Relaxed structures: IrCo2Al

The outermost plane of Al on both faces of a (110) film of IrCo2Al was replaced by Cu, Ga or Ag. The film has 16 atoms in its cell. They relaxed, at the in-plane lattice that an earlier step gave it.

A (110) film of IrCo2Al, about 7 Å thick, spin-polarized, relaxed in PBEsol:
16
Lattice="6.8909 0 0 0 3.7035 0 0 0 18.549" pbc="T T F"
Al 3.445 1.852 6.331
Ir 0 1.852 6.544
Co 1.809 0 6.645
Co 5.082 0 6.645
Ir 0 0 8.311
Co 1.74 1.852 8.35
Co 5.151 1.852 8.35
Al 3.445 0 8.351
Co 1.74 0 10.199
Co 5.151 0 10.199
Ir 0 1.852 10.238
Al 3.445 1.852 10.198
Co 1.809 1.852 11.904
Co 5.082 1.852 11.904
Ir 0 0 12.005
Al 3.445 0 12.218

A (110) film of IrCo2Al, about 7 Å thick, with Cu for the outermost Al, spin-polarized, relaxed in PBEsol:
16
Lattice="6.8909 0 0 0 3.7035 0 0 0 18.8883" pbc="T T F"
Co 1.7 0 6.742
Co 5.191 0 6.742
Ir 0 1.852 6.727
Cu 3.445 1.852 6.696
Al 3.445 0 8.45
Ir 0 0 8.524
Co 1.756 1.852 8.543
Co 5.135 1.852 8.543
Co 1.756 0 10.345
Co 5.135 0 10.345
Ir 0 1.852 10.364
Al 3.445 1.852 10.438
Co 1.7 1.852 12.147
Co 5.191 1.852 12.147
Ir 0 0 12.161
Cu 3.445 0 12.192

A (110) film of IrCo2Al, about 7 Å thick, with Cu for the outermost Al, spin-polarized, relaxed in r2SCAN (doubtful):
16
Lattice="6.8909 0 0 0 3.7035 0 0 0 18.8883" pbc="T T F"
Co 1.77 0 6.632
Co 5.121 0 6.632
Ir 0 1.852 6.619
Cu 3.445 1.852 6.587
Al 3.445 0 8.438
Ir 0 0 8.473
Co 1.773 1.852 8.497
Co 5.117 1.852 8.497
Co 1.773 0 10.391
Co 5.117 0 10.391
Ir 0 1.852 10.415
Al 3.445 1.852 10.451
Ir 0 0 12.269
Cu 3.445 0 12.301
Co 1.77 1.852 12.256
Co 5.121 1.852 12.256

A (110) film of IrCo2Al, about 7 Å thick, with Ga for the outermost Al, spin-polarized, relaxed in PBEsol:
16
Lattice="6.8909 0 0 0 3.7035 0 0 0 18.8883" pbc="T T F"
Ga 3.445 1.852 6.468
Ir 0 1.852 6.719
Co 1.82 0 6.808
Co 5.071 0 6.808
Ir 0 0 8.478
Al 3.445 0 8.523
Co 1.732 1.852 8.527
Co 5.159 1.852 8.527
Co 1.732 0 10.362
Co 5.159 0 10.362
Ir 0 1.852 10.41
Al 3.445 1.852 10.365
Co 1.82 1.852 12.08
Co 5.071 1.852 12.08
Ir 0 0 12.17
Ga 3.445 0 12.42

A (110) film of IrCo2Al, about 7 Å thick, with Ga for the outermost Al, spin-polarized, relaxed in r2SCAN (doubtful):
16
Lattice="6.8909 0 0 0 3.7035 0 0 0 18.8883" pbc="T T F"
Ga 3.445 1.852 6.38
Co 1.781 0 6.603
Co 5.11 0 6.603
Ir 0 1.852 6.608
Ir 0 0 8.49
Al 3.445 0 8.477
Co 1.781 1.852 8.473
Co 5.109 1.852 8.473
Co 1.781 0 10.416
Co 5.109 0 10.416
Ir 0 1.852 10.398
Al 3.445 1.852 10.411
Ir 0 0 12.28
Co 1.781 1.852 12.286
Co 5.11 1.852 12.286
Ga 3.445 0 12.508

A (110) film of IrCo2Al, about 7 Å thick, with Ag for the outermost Al, spin-polarized, relaxed in PBEsol:
16
Lattice="6.8909 0 0 0 3.7035 0 0 0 18.8883" pbc="T T F"
Ag 3.445 1.852 6.377
Co 1.611 0 6.706
Co 5.28 0 6.706
Ir 0 1.852 6.731
Al 3.445 0 8.415
Ir 0 0 8.548
Co 1.773 1.852 8.552
Co 5.118 1.852 8.552
Co 1.773 0 10.336
Co 5.118 0 10.336
Ir 0 1.852 10.341
Al 3.445 1.852 10.473
Ir 0 0 12.157
Co 1.611 1.852 12.182
Co 5.28 1.852 12.182
Ag 3.445 0 12.511

A (110) film of IrCo2Al, about 7 Å thick, with Ag for the outermost Al, spin-polarized, relaxed in r2SCAN (doubtful):
16
Lattice="6.8909 0 0 0 3.7035 0 0 0 18.8883" pbc="T T F"
Ag 3.445 1.852 6.21
Co 1.684 0 6.611
Co 5.207 0 6.611
Ir 0 1.852 6.618
Al 3.445 0 8.424
Ir 0 0 8.498
Co 1.788 1.852 8.487
Co 5.103 1.852 8.487
Co 1.788 0 10.401
Co 5.103 0 10.401
Ir 0 1.852 10.39
Al 3.445 1.852 10.465
Ir 0 0 12.27
Co 1.684 1.852 12.277
Co 5.207 1.852 12.277
Ag 3.445 0 12.678
